Computed properties of Ru7Ge3Si (P-6m2)

Ru7Ge3Si was derived from Ni7Ge3Si (P-6m2; itself made from Ni7Ge4 by substitution) by replacing Ni by Pt, then replacing Pt by Ru.

r2SCAN: meta-GGA DFT (our DFT code), gave the structure
HSE06: hybrid DFT (our DFT code), relaxed for itself
PBEsol: plane-wave DFT (our DFT code), relaxed for itself

Computing times, on virtual CPUs of a shared Intel Xeon server
Method | k-points | One run
r2SCAN (our DFT code) | 9×9×3 | 2.6 min on 2 CPUs
PBEsol (our DFT code) | 9×9×3 | 2.9 min on 1 CPU
OFR2 (VASP) | 9×9×3 | not given
r2SCAN+D3(BJ)-ATM (our DFT code) | 9×9×3 | 2.5 min on 2 CPUs
HSE06 (our DFT code) | 9×9×3 | 2.7 min on 16 CPUs
One run is the wall time to compute the 11-atom cell from scratch, at fixed geometry with those k-points, plus any analysis of its bands, orbitals and charges, which differs between methods.

A machine-learned potential finds that this structure, once disturbed, distorts and gains at least 94 meV per atom. r2SCAN tends to overstate a metal's moments. HSE06 tends to make a metal's bands too wide and its moments too large, so a GGA is often nearer to measurement. The density of states is a broadened average over interpolated bands, and can be 20% or more from the value at the Fermi level itself. Bulk Ru7Ge3Si was computed with parallel spins. At its relaxed geometry under PBEsol, one antiparallel start ends within 15 meV per magnetic atom, so the true order is left open. That test may not hold for r2SCAN, which finds much larger moments.

data_Ru7Ge3Si
_symmetry_space_group_name_H-M 'P-6m2'
_symmetry_Int_Tables_number 187
_cell_length_a 4.117
_cell_length_b 4.117
_cell_length_c 11.074
_cell_angle_alpha 90
_cell_angle_beta 90
_cell_angle_gamma 120
loop_
_atom_site_label
_atom_site_fract_x
_atom_site_fract_y
_atom_site_fract_z
Si1 0 0 0.5
Ru1 0.6667 0.3333 0.3733
Ru2 0.6667 0.3333 0.1146
Ru3 0.3333 0.6667 0.5
Ru4 0 0 0.2162
Ge1 0.3333 0.6667 0.2737
Ge2 0 0 0

Property | r2SCAN | HSE06 | PBEsol
Formation energy (eV/atom) | −0.024 | n/a | −0.022
Spin moment per atom (μB) | 0.31 | 0.39 | 0.12
Volume per atom (Å³) | 14.77 | n/a | 14.49
Density of states within 0.4 eV of E_F (states/eV per atom) | 0.77 | 0.43 | 1.04

It has no band gap in r2SCAN, and the states at the Fermi level are mainly Ru d. It has none in HSE06 either.

At 0 K, PBEsol finds it unstable, with imaginary vibration at the zone centre (down to 114i cm⁻¹).